Tetragonal CrPt4RhP from first principles

This crystal was modelled from CrPt4PdP (P4/mmm) by replacing Pd by Co, then replacing Co by Rh.

Structure relaxed by PBEsol in our DFT code. Relaxed separately: the machine-learned potential PET-OMat-S and r2SCAN (our DFT code).

Computing times, on virtual CPUs of a shared AMD EPYC server
Method | k-points | One run
PBEsol (our DFT code) | 11×11×6 | 88 s on 1 CPU
r2SCAN (our DFT code) | 11×11×6 | 67 s on 1 CPU
PET-OMat-S | n/a | under 1 s on 1 CPU
PBEsol+DMFT (w2dynamics) | 10×10×6 | not given
One run is the wall time to compute the 7-atom cell from scratch, at fixed geometry with those k-points, plus any analysis of its bands, orbitals and charges, which differs between methods. DMFT's k-points and times are for primitive cells, which can have fewer atoms, and one run covers its bands and all the iterations of its loop.

The formation energy's elemental references include orthorhombic P. The density of states is a broadened average over interpolated bands, and can be 20% or more from the value at the Fermi level itself. Bulk CrPt4RhP was computed with parallel spins. At its relaxed geometry under PBEsol, the lower of two antiparallel starts ends about 45 meV per magnetic atom higher, and no other order was tried.

The crystal is tetragonal (P4/mmm). Its primitive cell in POSCAR format:
CrPt4RhP
1.0
3.863 0 0
0 3.863 0
0 0 6.8037
P Cr Rh Pt
1 1 1 4
Direct
0.5 0.5 0.5
0 0 0
0.5 0.5 0
0 0.5 0.2845
0 0.5 0.7155
0.5 0 0.2845
0.5 0 0.7155

At 0 K, PBEsol finds no imaginary vibration at the zone centre, though r2SCAN finds it unstable, with imaginary vibration at the zone centre (down to 139i cm⁻¹).

Property | Method and value
Formation energy (eV/atom) | PBEsol gives −0.311, PET-OMat-S gives −0.302, r2SCAN gives −0.377
Spin moment per atom (μB) | PBEsol gives 0.36, r2SCAN gives 0.39
Volume per atom (Å³) | PBEsol gives 14.50, PET-OMat-S gives 15.04, r2SCAN gives 14.82
Bulk modulus (GPa) | PBEsol gives 249, PET-OMat-S gives 192
Density of states at E_F (states/eV per atom) | PBEsol gives 1.07, r2SCAN gives 1.00

It has no band gap in PBEsol, and the states at the Fermi level are mainly Cr d and Pt d. PBEsol in the program GPAW has no result, as it didn't converge within the allowed steps. The hybrid HSE06 in our DFT code has no result, as its electronic state failed the program's own checks. Dynamical mean-field theory (PBEsol+DMFT in w2dynamics; U = 4.5 eV and J = 0.7 eV on Cr d; U = 4.5 eV and J = 0.67 eV on Rh d; a static U of 2 eV on P p) describes the paramagnet at 600 K. Such results depend on U and J, and some true Mott insulators stay metals. The paramagnet is a bad metal, in which d electrons of Cr scatter too strongly to form quasiparticles, so it has no mass enhancement. It has unscreened d moments of up to 3.2 μB.